Be3HgS4 (P-43m)

Be3HgS4 was modelled from HgS (F-43m) by replacing 75% of the Hg by Be in an ordered pattern.

How was it computed?
We optimised the atoms and lattice with plane-wave PBEsol in VASP, keeping the symmetry.

Computing times, on virtual CPUs of a shared server
Method | k-points | One run
PBEsol (VASP) | 4×4×4 | 59 s on 1 CPU
One run is the wall time to compute the 8-atom cell from scratch, at fixed geometry with those k-points, plus any analysis of its bands, orbitals and charges, which differs between methods.

Spin-orbit coupling is left out of the properties listed below, though the crystal holds Hg. The formation energy's elemental references include the S8 molecule. The thermal expansion is from quasi-harmonic theory to first order, for the perfect crystal. Against 85 measured crystals, PBEsol's mean coefficient was typically 8% off in insulators and 12% in metals, mostly too low, and one time in ten a quarter off or more. The phonons were computed in supercells, with k-meshes of their own.

Where are the atoms?
data_Be3HgS4
_symmetry_space_group_name_H-M 'P-43m'
_symmetry_Int_Tables_number 215
_cell_length_a 5.112
_cell_length_b 5.112
_cell_length_c 5.112
_cell_angle_alpha 90
_cell_angle_beta 90
_cell_angle_gamma 90
loop_
_atom_site_label
_atom_site_fract_x
_atom_site_fract_y
_atom_site_fract_z
S1 0.2238 0.2238 0.7762
Be1 0 0 0.5
Hg1 0.5 0.5 0.5

What does the calculation predict?
Property | PBEsol
Band gap (eV) | 2.30
Formation energy (eV/atom) | −0.769
Volume per atom (Å³) | 16.70
Mean linear thermal expansion coefficient at 300 K (10⁻⁶/K) | 6.73

In PBEsol the gap is direct in this ordered cell; the valence edge is mainly S p; the conduction edge is mainly Hg s and S p.

What is known of its stability?
At 0 K, PBEsol finds no imaginary vibration at the zone centre. Its PBEsol energy of mixing from HgS and BeS in the F-43m structure is +100 meV/atom.